Crystal record: Gd2Hf2O7 (Fd-3m)

The starting structure is Materials Project mp-1190245. With Hf_pv and the usual pseudopotentials for O and N, hafnium's oxides and nitrides have formation energies up to about 0.1 eV per atom more negative than with more precise ones.

Method
VASP relaxed the atoms and the lattice in PBE+U, with PBE PAW potentials (O, Gd, Hf_pv), a 520 eV cutoff, Gaussian smearing of 0.05 eV, U = 6 eV on Gd f and 4×4×4 k-points along the computed cell's own vectors. The spins are collinear and spin–orbit coupling is left out, so no moment has an orbital part. An atom's moment is the part within a sphere round it, so the atoms' moments needn't add up to the cell's. In a test, a search of spin orders like the one below ended with antiparallel spins for three in four known antiferromagnets, and with parallel ones for seven in eight ferromagnets.

Computing times, on virtual CPUs of a shared Intel Xeon server
Method | k-points | Work | Runs | Total CPU time
PBE+U (VASP) | 4×4×4 | 1 cell of 22 atoms, relaxed | 4 | 3.1 h
A total includes any relaxation, mostly from another method's geometry, and further runs for band edges, spin states, other properties or references, whose cells and meshes can differ.

The PBE+U formation energy is against the pure elements, each relaxed by the same method. It includes the fitted corrections of Wang et al. (2021) that the Materials Project uses: −0.687 eV for each O. In a test on known compounds, such values lay typically 0.05 eV per atom from measured enthalpies, and over 0.18 in one case of ten. It doesn't show whether the crystal is stable against other compounds.

Structure
The crystal is cubic, Fd-3m (No. 227, origin choice 1), with a = 10.595 Å. These and the sites are of the conventional cell, and the computed one has 22 atoms.

Element | Site | Position | Spin moment in PBE+U (μB)
O | 48f | 0, 0, 0.2102 | −0.01
O | 8b | 0, 0, 1/2 | −0.03
Gd | 16d | 0.1250, 0.1250, 0.6250 | 6.84
Hf | 16c | 0.1250, 0.1250, 0.1250 | 0.00

Results
Net spin moment of the 22-atom cell: PBE+U gives 28.00 μB
Formation energy: PBE+U gives −3.988 eV/atom
Volume: PBE+U gives 13.51 Å³ per atom

In PBE+U the state given has parallel spins, and a gap at the computed k-points. Its spins started with sizes of 7 μB on Gd. The crystal was first relaxed from a start with parallel spins, and two other patterns of signs were then tried at that geometry. The first state is the one given. The nearest other had antiparallel spins that cancel, and lay within 1 meV per atom of Gd of it, above or below. So small a difference leaves the true order open. The relaxation kept the symmetry of the atoms and their starting spins. Any distortions of under 0.02 Å were then averaged out.

Experiment
The measured lattice constant a is 10.5 Å (Pokhrel et al., 2020), while PBE+U gives 10.595 Å.